Relaxed structures: Cu3Al5

The amount of Ag in Cu3Al5 was varied, by putting it in place of one Cu atom (next to 9 Al and 3 Cu) in cells of 32 and 16 atoms. In each cell the atoms and the lattice relaxed.

Ag substituting for Cu (next to 9 Al and 3 Cu) in Cu3Al5 (Pm), 8.33% Ag, relaxed in PBE (GPAW):
32
Lattice="-4.6359 5.5985 -0.0363 -4.6359 -5.5985 -0.0363 3.0301 0 9.0841" pbc="T T T"
Al -4.785 -2.768 -0.036
Cu -7.054 -1.436 -0.007
Cu -2.418 -1.363 0.03
Al -0.149 -0.031 0
Cu -7.064 1.4 0.01
Cu -2.435 1.4 0.013
Al -3.822 1.4 2.148
Al -3.828 -4.199 2.182
Cu -6.176 -2.802 2.214
Al -3.829 -1.379 2.178
Cu -6.173 -0.008 2.199
Cu -6.173 2.807 2.199
Al -3.829 4.178 2.178
Cu -1.54 0.003 2.25
Al -5.42 -1.389 4.428
Al -5.407 1.4 4.363
Al -0.783 1.4 4.45
Al -3.092 -2.778 4.517
Al -0.785 -1.41 4.464
Al -7.728 -0.021 4.481
Al -3.081 0.003 4.573
Al -3.081 2.796 4.573
Cu -2.299 -1.387 6.744
Cu -2.294 1.4 6.734
Cu -2.299 4.187 6.744
Ag -2.294 -4.199 6.771
Al -4.66 -2.774 6.856
Al -4.527 -0.017 6.922
Al -0.024 -0.025 6.892
Al -4.527 2.816 6.922
Al -1.812 0.005 8.976
Al -1.812 2.794 8.976

Ag substituting for Cu (next to 9 Al and 3 Cu) in Cu3Al5 (Pm), 16.7% Ag, relaxed in PBE (GPAW):
16
Lattice="-4.631 2.8157 -0.0505 -4.631 -2.8157 -0.0505 3.0537 0 9.1856" pbc="T T T"
Cu -2.413 -1.408 0.023
Cu -2.414 1.408 0.039
Al -3.818 -1.408 2.188
Cu -6.162 -0.008 2.205
Al -3.805 1.408 2.171
Cu -1.531 0.008 2.255
Al -5.418 1.408 4.363
Al -5.399 -1.408 4.477
Al -3.089 0.028 4.554
Al -3.089 2.788 4.554
Ag -2.267 -1.408 6.818
Cu -2.276 1.408 6.813
Al -4.569 0.002 6.953
Al 0.062 -0.002 7.004
Al -1.739 0.023 9.13
Al 2.892 -0.023 9.18
